Relaxed structures: U2RhIn8

In U2RhIn8, every In atom was replaced by Mg or Cd. Each began in the structure of U2RhIn8, and the atoms and the lattice relaxed within its symmetry.

U2RhIn8 (P4/mmm), spin-polarized, not the ground state, relaxed in PBEsol:
{"group": "P4/mmm", "cell": {"a": 4.587, "c": 11.908}, "sites": [["In", "2e", 0, 0.5, 0.5], ["In", "2g", 0, 0, 0.3099], ["In", "4i", 0, 0.5, 0.1243], ["Rh", "1c", 0.5, 0.5, 0], ["U", "2h", 0.5, 0.5, 0.3094]]}
